Pb3HfTi2O9 (Cm)

Pb3HfTi2O9 was derived from Pb3ZrTi2O9 (Cm; itself made from PbTiO3 by substitution) by replacing Zr by Hf.

VASP relaxed the cell in PBEsol, with PBE PAW potentials (O, Ti_sv, Hf_pv, Pb_d), a 520 eV cutoff, Gaussian smearing of 0.02 eV. That geometry also served for the hybrid HSE06 (VASP). A copy was also relaxed with the machine-learned potential SevenNet-l3i5+D3(BJ).

Computing times, on virtual CPUs of a shared server
Method | k-points | One run
PBEsol (VASP) | 5×5×4 | 3.7 min on 4 CPUs
LAK (VASP) | 5×5×4 | 5.8 min on 8 CPUs
HSE06 (VASP) | 3×3×2 | 8.1 min on 16 CPUs
SevenNet-l3i5+D3(BJ) | n/a | 1.1 s on 1 CPU
One run is the wall time to compute the 15-atom cell from scratch, at fixed geometry with those k-points, plus any analysis of its bands, orbitals and charges, which differs between methods.

The HSE06 k-mesh misses a band edge, which was reached by a step of 0.35 eV along the PBEsol bands. Spin-orbit coupling is left out of the properties listed below, though the crystal holds Pb.

Method | Band gap (eV) | Formation energy (eV/atom) | Volume per atom (Å³) | Bulk modulus (GPa)
PBEsol | 2.13 | −2.492 | 12.94 | n/a
HSE06 | 3.41 | n/a | n/a | n/a
SevenNet-l3i5+D3(BJ) | n/a | −2.451 | 13.24 | 104

In PBEsol the gap is indirect; the valence edge is mainly O p and Pb s; the conduction edge is mainly Ti d.

At 0 K, SevenNet-l3i5+D3(BJ) finds no imaginary vibration at the zone centre.

data_Pb3HfTi2O9
_symmetry_space_group_name_H-M 'Cm'
_symmetry_Int_Tables_number 8
_cell_length_a 9.975
_cell_length_b 5.612
_cell_length_c 6.935
_cell_angle_alpha 90
_cell_angle_beta 91.34
_cell_angle_gamma 90
loop_
_atom_site_label
_atom_site_fract_x
_atom_site_fract_y
_atom_site_fract_z
O1 0.0816 0.2494 0.6573
O2 0.1707 0 0.3244
O3 0.4176 0.2612 0.3347
O4 0.5058 0 0.9731
O5 0.2454 0.2513 0.9889
O6 0.8306 0 0.6593
Ti1 0.0272 0 0.4788
Ti2 0.6879 0 0.8216
Hf1 0.3537 0 0.15
Pb1 0.0366 0 0.9563
Pb2 0.3781 0 0.6496
Pb3 0.7104 0 0.335